Fe2Co3Ni (P4mm)

The starting structure is that of Fe (Im-3m), with 1/2 of the Fe replaced by Co and 1/6 of the Fe replaced by Ni in one ordered arrangement.

How was it computed?
r2SCAN: meta-GGA DFT, gave the structure
HSE06: hybrid DFT, relaxed for itself
PBEsol: plane-wave DFT, relaxed for itself

Computing times, on virtual CPUs of a shared Intel Xeon server
Method | k-points | One run
r2SCAN | 15×15×3 | 3.5 min on 2 CPUs
PBEsol | 15×15×3 | 4.5 min on 1 CPU
r2SCAN+rVV10 | 15×15×3 | 2.4 min on 2 CPUs
HSE06 | 12×12×3 | 2.8 min on 12 CPUs
PBEsol+DMFT (w2dynamics) | 20×20×4 | not given
One run is the wall time to compute the 6-atom cell from scratch, at fixed geometry with those k-points, plus any analysis of its bands, orbitals and charges, which differs between methods. DMFT's k-points and times are for primitive cells, which can have fewer atoms, and one run covers its bands and all the iterations of its loop.

r2SCAN tends to overstate a metal's moments. HSE06 tends to make a metal's bands too wide and its moments too large, so a GGA is often nearer to measurement. Bulk Fe2Co3Ni was computed with parallel spins. At its relaxed geometry under PBEsol, the lower of two antiparallel starts ends within 15 meV per magnetic atom, so the true order is left open.

Where are the atoms?
{"space_group": "P4mm (No. 99)", "abc_angstrom": [2.469, 2.469, 10.921], "angles": [90, 90, 90], "sites": [["Fe", "1b", 0.5, 0.5, 0.1621], ["Fe", "1a", 0, 0, 0.342], ["Co", "1a", 0, 0, 0.9881], ["Co", "1a", 0, 0, 0.669], ["Co", "1b", 0.5, 0.5, 0.8299], ["Ni", "1b", 0.5, 0.5, 0.5089]]}

What does the calculation predict?
Property | r2SCAN | HSE06 | PBEsol
Formation energy (eV/atom) | −0.025 | −0.125 | 0.027
Spin moment per atom (μB) | 1.93 | 2.04 | 1.69
Volume per atom (Å³) | 11.10 | 11.65 | 10.64
Bulk modulus (GPa) | n/a | n/a | 218

It has no band gap in r2SCAN, and the states at the Fermi level are mainly Co d and Fe d. It has none in HSE06 either. The force field EAM disagrees on the bulk modulus, giving 151 GPa. Dynamical mean-field theory (PBEsol+DMFT in w2dynamics; U = 7.3 eV and J = 0.88 eV on Co d; U = 6.6 eV and J = 0.82 eV on Fe d; U = 8.5 eV and J = 0.93 eV on Ni d) describes the paramagnet at 600 K. Such results depend on U and J. The paramagnet is a bad metal, in which d electrons of Fe scatter too strongly to form quasiparticles, so it has no mass enhancement. It has unscreened d moments of up to 2.0 μB.

What is known of its stability?
At 0 K, r2SCAN finds no imaginary vibration at the zone centre.